Relaxed structures: Al8PAs6Sb

In Al8PAs6Sb, one Sb atom in 4 was replaced by Se, Sn or Te. All runs used one cell of 64 atoms, in which the atoms and the lattice relaxed.

Al8PAs6Sb (Pmm2), relaxed in r2SCAN:
{"group": "Pmm2", "cell": {"a": 8.082, "b": 8.086, "c": 5.709}, "sites": [["Al", "2e", 0.2394, 0, 0.9843], ["Al", "2f", 0.2528, 0.5, 0.0101], ["Al", "2g", 0, 0.2537, 0.4976], ["Al", "2h", 0.5, 0.267, 0.5074], ["As", "1a", 0, 0, 0.2503], ["As", "1b", 0, 0.5, 0.2494], ["As", "4i", 0.2476, 0.2562, 0.7501], ["P", "1d", 0.5, 0.5, 0.2501], ["Sb", "1c", 0.5, 0, 0.2508]]}

Se substituting for Sb in Al8PAs6Sb (Pmm2), 1 in 4, relaxed in r2SCAN:
{"group": "Fmm2", "cell": {"a": 16.118, "b": 16.13, "c": 22.745}, "sites": [["Al", "8c", 0, 0.1316, 0.1258], ["Al", "8c", 0, 0.1334, 0.3771], ["Al", "8c", 0, 0.1336, 0.8764], ["Al", "8c", 0, 0.135, 0.6269], ["Al", "8d", 0.1279, 0, 0.9974], ["Al", "8d", 0.1302, 0, 0.7456], ["Al", "8d", 0.1305, 0, 0.2465], ["Al", "8d", 0.1316, 0, 0.496], ["Al", "16e", 0.123, 0.2491, 0.2521], ["Al", "16e", 0.1238, 0.2497, 0.5026], ["Al", "16e", 0.2491, 0.1263, 0.8749], ["Al", "16e", 0.2497, 0.1272, 0.6243], ["As", "8b", 0.25, 0.25, 0.0623], ["As", "8b", 0.25, 0.25, 0.3124], ["As", "8d", 0.2477, 0, 0.0632], ["As", "8d", 0.2494, 0, 0.8126], ["As", "16e", 0.1244, 0.1273, 0.9388], ["As", "16e", 0.1254, 0.1264, 0.1862], ["As", "16e", 0.1263, 0.1286, 0.6875], ["As", "16e", 0.1266, 0.1282, 0.4376], ["P", "8c", 0, 0.2477, 0.062], ["P", "8c", 0, 0.2495, 0.3124], ["Sb", "4a", 0, 0, 0.3129], ["Sb", "4a", 0, 0, 0.5628], ["Sb", "4a", 0, 0, 0.8124], ["Se", "4a", 0, 0, 0.0626]]}

Se substituting for Sb in Al8PAs6Sb (Pmm2), 1 in 4, relaxed in PBEsol:
{"group": "Fmm2", "cell": {"a": 16.1, "b": 16.112, "c": 22.717}, "sites": [["Al", "8c", 0, 0.1315, 0.1255], ["Al", "8c", 0, 0.1335, 0.3771], ["Al", "8c", 0, 0.1338, 0.8763], ["Al", "8c", 0, 0.1352, 0.6269], ["Al", "8d", 0.1278, 0, 0.9975], ["Al", "8d", 0.1302, 0, 0.7455], ["Al", "8d", 0.1306, 0, 0.2465], ["Al", "8d", 0.1317, 0, 0.4959], ["Al", "16e", 0.1228, 0.249, 0.2522], ["Al", "16e", 0.1237, 0.2496, 0.5027], ["Al", "16e", 0.2489, 0.1262, 0.8749], ["Al", "16e", 0.2496, 0.1272, 0.6244], ["As", "8b", 0.25, 0.25, 0.0622], ["As", "8b", 0.25, 0.25, 0.3123], ["As", "8d", 0.2478, 0, 0.0633], ["As", "8d", 0.2493, 0, 0.8127], ["As", "16e", 0.1243, 0.1274, 0.9389], ["As", "16e", 0.1255, 0.1264, 0.1862], ["As", "16e", 0.1262, 0.1288, 0.6875], ["As", "16e", 0.1266, 0.1282, 0.4375], ["P", "8c", 0, 0.2477, 0.0618], ["P", "8c", 0, 0.2494, 0.3124], ["Sb", "4a", 0, 0, 0.313], ["Sb", "4a", 0, 0, 0.5629], ["Sb", "4a", 0, 0, 0.8124], ["Se", "4a", 0, 0, 0.0627]]}

Sn substituting for Sb in Al8PAs6Sb (Pmm2), 1 in 4, relaxed in r2SCAN:
{"group": "Fmm2", "cell": {"a": 16.055, "b": 16.209, "c": 22.962}, "sites": [["Al", "8c", 0, 0.1334, 0.3766], ["Al", "8c", 0, 0.1334, 0.6269], ["Al", "8c", 0, 0.1339, 0.1266], ["Al", "8c", 0, 0.1342, 0.8761], ["Al", "8d", 0.1264, 0, 0.9932], ["Al", "8d", 0.1302, 0, 0.2455], ["Al", "8d", 0.1304, 0, 0.7459], ["Al", "8d", 0.1316, 0, 0.4954], ["Al", "16e", 0.1233, 0.2499, 0.5028], ["Al", "16e", 0.124, 0.2497, 0.7526], ["Al", "16e", 0.2492, 0.1272, 0.1246], ["Al", "16e", 0.2497, 0.1269, 0.374], ["As", "8b", 0.25, 0.25, 0.0626], ["As", "8b", 0.25, 0.25, 0.3128], ["As", "8d", 0.2468, 0, 0.0628], ["As", "8d", 0.2498, 0, 0.3127], ["As", "16e", 0.1262, 0.1291, 0.9371], ["As", "16e", 0.1263, 0.129, 0.1884], ["As", "16e", 0.1263, 0.1281, 0.4379], ["As", "16e", 0.1264, 0.1278, 0.6877], ["P", "8c", 0, 0.2487, 0.563], ["P", "8c", 0, 0.2497, 0.3124], ["Sb", "4a", 0, 0, 0.3129], ["Sb", "4a", 0, 0, 0.5632], ["Sb", "4a", 0, 0, 0.8129], ["Sn", "4a", 0, 0, 0.0663]]}

Sn substituting for Sb in Al8PAs6Sb (Pmm2), 1 in 4, relaxed in PBEsol:
{"group": "Fmm2", "cell": {"a": 16.024, "b": 16.193, "c": 22.943}, "sites": [["Al", "8c", 0, 0.1334, 0.6268], ["Al", "8c", 0, 0.1335, 0.3765], ["Al", "8c", 0, 0.1342, 0.1265], ["Al", "8c", 0, 0.1344, 0.8761], ["Al", "8d", 0.1259, 0, 0.9932], ["Al", "8d", 0.1301, 0, 0.2453], ["Al", "8d", 0.1304, 0, 0.7458], ["Al", "8d", 0.1318, 0, 0.4954], ["Al", "16e", 0.1231, 0.2499, 0.5029], ["Al", "16e", 0.1239, 0.2496, 0.7527], ["Al", "16e", 0.2491, 0.1271, 0.1245], ["Al", "16e", 0.2496, 0.1269, 0.374], ["As", "8b", 0.25, 0.25, 0.0626], ["As", "8b", 0.25, 0.25, 0.3128], ["As", "8d", 0.2464, 0, 0.0628], ["As", "8d", 0.2497, 0, 0.3128], ["As", "16e", 0.1262, 0.1291, 0.1884], ["As", "16e", 0.1262, 0.1293, 0.9371], ["As", "16e", 0.1262, 0.1282, 0.4379], ["As", "16e", 0.1264, 0.1279, 0.6877], ["P", "8c", 0, 0.2487, 0.5629], ["P", "8c", 0, 0.2497, 0.3123], ["Sb", "4a", 0, 0, 0.3129], ["Sb", "4a", 0, 0, 0.5632], ["Sb", "4a", 0, 0, 0.8131], ["Sn", "4a", 0, 0, 0.0665]]}

Te substituting for Sb in Al8PAs6Sb (Pmm2), 1 in 4, relaxed in r2SCAN:
{"group": "Fmm2", "cell": {"a": 16.16, "b": 16.171, "c": 22.795}, "sites": [["Al", "8c", 0, 0.1334, 0.8762], ["Al", "8c", 0, 0.1337, 0.377], ["Al", "8c", 0, 0.1338, 0.627], ["Al", "8c", 0, 0.1381, 0.129], ["Al", "8d", 0.1303, 0, 0.2466], ["Al", "8d", 0.1305, 0, 0.4959], ["Al", "8d", 0.1305, 0, 0.7457], ["Al", "8d", 0.1345, 0, 0.994], ["Al", "16e", 0.1234, 0.2499, 0.7526], ["Al", "16e", 0.1239, 0.2496, 0.5026], ["Al", "16e", 0.2496, 0.1273, 0.6243], ["Al", "16e", 0.2499, 0.1267, 0.3744], ["As", "8b", 0.25, 0.25, 0.0623], ["As", "8b", 0.25, 0.25, 0.3123], ["As", "8d", 0.2497, 0, 0.0632], ["As", "8d", 0.2497, 0, 0.8126], ["As", "16e", 0.1255, 0.1285, 0.9377], ["As", "16e", 0.1262, 0.1283, 0.6875], ["As", "16e", 0.1263, 0.1282, 0.4376], ["As", "16e", 0.1266, 0.1275, 0.1874], ["P", "8c", 0, 0.2497, 0.062], ["P", "8c", 0, 0.2498, 0.3125], ["Sb", "4a", 0, 0, 0.3131], ["Sb", "4a", 0, 0, 0.5628], ["Sb", "4a", 0, 0, 0.8122], ["Te", "4a", 0, 0, 0.0628]]}

Te substituting for Sb in Al8PAs6Sb (Pmm2), 1 in 4, relaxed in PBEsol:
{"group": "Fmm2", "cell": {"a": 16.142, "b": 16.153, "c": 22.765}, "sites": [["Al", "8c", 0, 0.1335, 0.8761], ["Al", "8c", 0, 0.1338, 0.377], ["Al", "8c", 0, 0.134, 0.6269], ["Al", "8c", 0, 0.1381, 0.1289], ["Al", "8d", 0.1303, 0, 0.2466], ["Al", "8d", 0.1305, 0, 0.7456], ["Al", "8d", 0.1306, 0, 0.4958], ["Al", "8d", 0.1344, 0, 0.994], ["Al", "16e", 0.1232, 0.25, 0.2527], ["Al", "16e", 0.1238, 0.2495, 0.5028], ["Al", "16e", 0.2495, 0.1273, 0.6243], ["Al", "16e", 0.2499, 0.1267, 0.8744], ["As", "8b", 0.25, 0.25, 0.0622], ["As", "8b", 0.25, 0.25, 0.3123], ["As", "8d", 0.2496, 0, 0.8127], ["As", "8d", 0.2497, 0, 0.0633], ["As", "16e", 0.1254, 0.1287, 0.9377], ["As", "16e", 0.1261, 0.1285, 0.6875], ["As", "16e", 0.1263, 0.1282, 0.4376], ["As", "16e", 0.1266, 0.1275, 0.1874], ["P", "8c", 0, 0.2497, 0.3124], ["P", "8c", 0, 0.2498, 0.0618], ["Sb", "4a", 0, 0, 0.3132], ["Sb", "4a", 0, 0, 0.5628], ["Sb", "4a", 0, 0, 0.8122], ["Te", "4a", 0, 0, 0.0628]]}
